Relaxed structures: WMoP2As2

A uniaxial stress strained WMoP2As2 along [001]. Positive strain is tensile. Indices refer to the conventional cell of the ordered crystal (Cm). The atoms and the rest of the lattice relaxed, so that the only stress is the imposed one.

WMoP2As2 (Cm), relaxed in vdW-DF-cx (SIESTA):
{"group": "Cm", "cell": {"a": 11.523, "b": 3.222, "c": 5.184, "beta": 90.6}, "sites": [["As", "2a", 0.2036, 0, 0.2013], ["As", "2a", 0.4303, 0.5, 0.3804], ["Mo", "2a", 0.4082, 0, 0.9855], ["P", "2a", 0.0663, 0, 0.8735], ["P", "2a", 0.2949, 0.5, 0.7092], ["W", "2a", 0.0967, 0.5, 0.5161]]}

WMoP2As2 (Cm), -1% uniaxial strain along [001], relaxed in PBEsol (VASP):
{"group": "Cm", "cell": {"a": 11.453, "b": 3.204, "c": 5.078, "beta": 90.61}, "sites": [["As", "2a", 0.2048, 0, 0.2014], ["As", "2a", 0.43, 0.5, 0.3813], ["Mo", "2a", 0.4083, 0, 0.9861], ["P", "2a", 0.0666, 0, 0.8742], ["P", "2a", 0.2941, 0.5, 0.7095], ["W", "2a", 0.0963, 0.5, 0.5134]]}

WMoP2As2 (Cm), -1% uniaxial strain along [001], relaxed in vdW-DF-cx (SIESTA):
{"group": "Cm", "cell": {"a": 11.546, "b": 3.233, "c": 5.132, "beta": 90.63}, "sites": [["As", "2a", 0.2043, 0, 0.2016], ["As", "2a", 0.4301, 0.5, 0.3808], ["Mo", "2a", 0.4084, 0, 0.9851], ["P", "2a", 0.0664, 0, 0.8739], ["P", "2a", 0.2943, 0.5, 0.7096], ["W", "2a", 0.0965, 0.5, 0.5149]]}

WMoP2As2 (Cm), +1% uniaxial strain along [001], relaxed in PBEsol (VASP):
{"group": "Cm", "cell": {"a": 11.406, "b": 3.183, "c": 5.18, "beta": 90.56}, "sites": [["As", "2a", 0.2034, 0, 0.2008], ["As", "2a", 0.4303, 0.5, 0.3804], ["Mo", "2a", 0.4079, 0, 0.9871], ["P", "2a", 0.0663, 0, 0.8733], ["P", "2a", 0.2952, 0.5, 0.7087], ["W", "2a", 0.0968, 0.5, 0.5157]]}

WMoP2As2 (Cm), +1% uniaxial strain along [001], relaxed in vdW-DF-cx (SIESTA):
{"group": "Cm", "cell": {"a": 11.502, "b": 3.212, "c": 5.235, "beta": 90.56}, "sites": [["As", "2a", 0.203, 0, 0.201], ["As", "2a", 0.4305, 0.5, 0.3799], ["Mo", "2a", 0.4079, 0, 0.9857], ["P", "2a", 0.0661, 0, 0.8732], ["P", "2a", 0.2954, 0.5, 0.7087], ["W", "2a", 0.0971, 0.5, 0.5174]]}

WMoP2As2 (Cm), +2% uniaxial strain along [001], relaxed in PBEsol (VASP):
{"group": "Cm", "cell": {"a": 11.384, "b": 3.173, "c": 5.231, "beta": 90.53}, "sites": [["As", "2a", 0.2028, 0, 0.2006], ["As", "2a", 0.4304, 0.5, 0.38], ["Mo", "2a", 0.4077, 0, 0.9874], ["P", "2a", 0.0662, 0, 0.8729], ["P", "2a", 0.2958, 0.5, 0.7084], ["W", "2a", 0.0971, 0.5, 0.5167]]}

WMoP2As2 (Cm), +2% uniaxial strain along [001], relaxed in vdW-DF-cx (SIESTA):
{"group": "Cm", "cell": {"a": 11.483, "b": 3.2, "c": 5.287, "beta": 90.5}, "sites": [["As", "2a", 0.2023, 0, 0.2007], ["As", "2a", 0.4307, 0.5, 0.3794], ["Mo", "2a", 0.4076, 0, 0.9859], ["P", "2a", 0.066, 0, 0.8729], ["P", "2a", 0.2959, 0.5, 0.7083], ["W", "2a", 0.0974, 0.5, 0.5188]]}

WMoP2As2 (Cm), +2% uniaxial strain along [001], other dimensions held, relaxed in PBEsol (VASP):
{"group": "Cm", "cell": {"a": 11.429, "b": 3.194, "c": 5.231, "beta": 90.59}, "sites": [["As", "2a", 0.2026, 0, 0.2009], ["As", "2a", 0.4307, 0.5, 0.38], ["Mo", "2a", 0.4077, 0, 0.9873], ["P", "2a", 0.066, 0, 0.8728], ["P", "2a", 0.2959, 0.5, 0.7083], ["W", "2a", 0.097, 0.5, 0.5168]]}

WMoP2As2 (Cm), +2% uniaxial strain along [001], other dimensions held, relaxed in vdW-DF-cx (SIESTA):
{"group": "Cm", "cell": {"a": 11.523, "b": 3.222, "c": 5.287, "beta": 90.61}, "sites": [["As", "2a", 0.2022, 0, 0.201], ["As", "2a", 0.4309, 0.5, 0.3796], ["Mo", "2a", 0.4078, 0, 0.9858], ["P", "2a", 0.0658, 0, 0.8726], ["P", "2a", 0.2961, 0.5, 0.7084], ["W", "2a", 0.0973, 0.5, 0.5186]]}
